CsRb3Pd2Se4 (Cm)

CsRb3Pd2Se4 was modelled from Rb2PdSe2 (Immm) by replacing 25% of the Rb by Cs in an ordered pattern.

The geometry is from HSE06 (420 eV cutoff) under symmetry constraints. Values from r2SCAN and the machine-learned potential SevenNet-l3i5+D3(BJ) follow a separate relaxation.

Computing times, on virtual CPUs of a shared AMD EPYC server
Method | k-points | One run
HSE06 | 3×3×2 | 2.3 min on 1 CPU
r2SCAN | 5×5×4 | 3 min on 1 CPU
SevenNet-l3i5+D3(BJ) | n/a | under 1 s on 1 CPU
PBEsol+DMFT (w2dynamics) | 6×6×6 | not given
One run is the wall time to compute the 10-atom cell from scratch, at fixed geometry with those k-points, plus any analysis of its bands, orbitals and charges, which differs between methods. Semilocal runs correct the energies, forces and stresses of HSE06 for a coarse k-mesh, and a single run's time leaves them out. DMFT's k-points and times are for primitive cells, which can have fewer atoms, and one run covers its bands and all the iterations of its loop.

The HSE06 k-mesh is coarse, which can put its gap about 0.05 eV off.

The crystal is monoclinic (Cm). Its primitive cell in POSCAR format:
CsRb3Pd2Se4
1.0
1.905 3.8774 5.1756
1.905 -3.8774 5.1756
7.6342 0 -0.0053
Se Cs Rb Pd
4 1 3 2
Direct
0.2029 0.7868 0.0039
0.2118 0.7967 0.4973
0.7868 0.2029 0.0039
0.7967 0.2118 0.4973
0.3071 0.3071 0.8441
0.3075 0.3075 0.3461
0.6961 0.6961 0.6526
0.6919 0.6919 0.1538
0.0007 0.0007 0.25
0.9985 0.9985 0.751

At 0 K, PBEsol in a DFT program finds no imaginary vibration at the zone centre. Its HSE06 energy of mixing from Rb2PdSe2 and Cs2PdSe2 in the Immm structure is +4 meV/atom.

Property | Method and value
Band gap (eV) | HSE06 gives 1.79, r2SCAN gives 1.06
Formation energy (eV/atom) | HSE06 gives −1.034, r2SCAN gives −1.049, SevenNet-l3i5+D3(BJ) gives −0.903
Volume per atom (Å³) | HSE06 gives 30.65, r2SCAN gives 30.45, SevenNet-l3i5+D3(BJ) gives 29.81
Bulk modulus (GPa) | HSE06 gives 28, r2SCAN gives 29, SevenNet-l3i5+D3(BJ) gives 29
Harmonic-mean electron mass (m_e) | r2SCAN gives 0.783

In HSE06 the gap is indirect. Dynamical mean-field theory (PBEsol+DMFT in w2dynamics; U = 5.1 eV and J = 0.7 eV on Pd d; a static U of 3 eV on Se p) describes the paramagnet at 600 K. Such results depend on U and J, and a gap is typically 0.6 eV off. The paramagnet is an insulator, whose states are 29% Pd d just below the gap and 30% just above. It has a gap of about 1.2 eV and no large unscreened d moment.